Crystal record: YPb2TaO6 (Pmm2)

This crystal was modelled from ScPb2TaO6 (Pmm2; itself made from PbTiO3 by substitution) by replacing Sc by Y.

VASP relaxed the cell in r2SCAN, with PBE PAW potentials (O, Y_sv, Ta_pv, Pb_d), a 520 eV cutoff, Gaussian smearing of 0.02 eV. That geometry also served for the hybrid HSEsol (VASP). A copy was also relaxed with PBE (VASP).

Computing times, on virtual CPUs of a shared server
Method | k-points | One run
r2SCAN (VASP) | 7×3×7 | not given
r2SCAN (GPAW) | 7×3×7 | 3.9 min on 8 CPUs
PBE (VASP) | 7×3×7 | not given
mBJ (VASP) | 7×3×7 | not given
HSEsol (VASP) | 4×2×4 | not given
One run is the wall time to compute the 10-atom cell from scratch, at fixed geometry with those k-points, plus any analysis of its bands, orbitals and charges, which differs between methods.

The cell's proportions changed by 22% as it relaxed. A machine-learned potential finds that this structure, once disturbed, distorts and gains at least 11 meV per atom. Spin-orbit coupling is left out of the properties listed below, though the crystal holds Pb.

Orthorhombic, Pmm2 (No. 25), with a = 4.010 Å, b = 8.063 Å, c = 4.835 Å
O 2h (1/2, 0.270, 0.535), 1a (0, 0, 0.551), 1c (1/2, 0, 0.960), 1b (0, 1/2, 0.489), 1d (1/2, 1/2, 0.038)
Y 1c (1/2, 0, 0.401)
Ta 1d (1/2, 1/2, 0.412)
Pb 2g (0, 0.227, 0.849)

Y has 6 O at 2.13 to 2.70 Å; Ta has 5 O at 1.81 to 2.04 Å; Pb has 8 O at 2.33 to 3.11 Å.

Band gap (eV): r2SCAN gives 2.48, HSEsol gives 3.00, PBE gives 2.12
Formation energy (eV/atom): r2SCAN gives −2.560, PBE gives −2.335
Volume per atom (Å³): r2SCAN gives 15.63, PBE gives 16.46
Harmonic-mean electron mass (m_e): r2SCAN gives 0.401, PBE gives 0.407
Harmonic-mean hole mass (m_e): PBE gives 0.73
Highest TO phonon at Γ (cm⁻¹): PBE gives 802

In r2SCAN the gap is indirect; the valence edge is mainly O p and Pb s.

At 0 K, PBE finds it unstable, with imaginary vibration at the zone centre (down to 89i cm⁻¹).